Crystal record: Zr2TeSe (P-1)

This crystal was built from ZrTe (Pnma) by making a 1 + 1 superlattice of Te and Se (010) planes, then rearranging the Se and Te atoms into a pattern of space group P-1.

The geometry is from r2SCAN (VASP, 450 eV cutoff) under symmetry constraints. Values from PBEsol (VASP) and the machine-learned potential PET-OMat-S follow a separate relaxation.

Computing times, on virtual CPUs of a shared Intel Xeon server
Method | k-points | One run
r2SCAN (VASP) | 6×6×6 | not given
r2SCAN (GPAW) | 6×6×6 | 59 min on 8 CPUs
PBEsol (VASP) | 6×6×6 | not given
PET-OMat-S | n/a | under 1 s on 1 CPU
One run is the wall time to compute the 16-atom cell from scratch, at fixed geometry with those k-points, plus any analysis of its bands, orbitals and charges, which differs between methods.

To within 0.02 Å, the relaxed crystal has the higher symmetry C2/m. In a test of crystals so near a higher symmetry, about one in twenty had stopped over 1 meV per atom short of its minimum. The density of states is a broadened average over interpolated bands, and can be 20% or more from the value at the Fermi level itself.

data_Zr2TeSe
_symmetry_space_group_name_H-M 'P-1'
_symmetry_Int_Tables_number 2
_cell_length_a 3.684
_cell_length_b 6.489
_cell_length_c 8.357
_cell_angle_alpha 112.62
_cell_angle_beta 102.73
_cell_angle_gamma 90.02
loop_
_atom_site_label
_atom_site_fract_x
_atom_site_fract_y
_atom_site_fract_z
Zr1 0 0.5 0.5
Zr2 0.5 0 0.5
Zr3 0.7544 0.3074 0.009
Se1 0.383 0.5535 0.2659
Te1 0.8667 0.0358 0.2332

Method | Formation energy (eV/atom) | Volume per atom (Å³) | Bulk modulus (GPa) | Density of states within 0.4 eV of E_F (states/eV per atom)
r2SCAN | −1.196 | 22.39 | n/a | 0.51
PBEsol | −1.149 | 21.43 | n/a | 0.47
PET-OMat-S | −1.055 | 22.38 | 98 | n/a

It has no band gap in r2SCAN, and the states at the Fermi level are mainly Zr d.

At 0 K, PET-OMat-S finds no imaginary vibration at the zone centre. In r2SCAN another ordering, of space group P21/m, lies 4 meV/atom lower.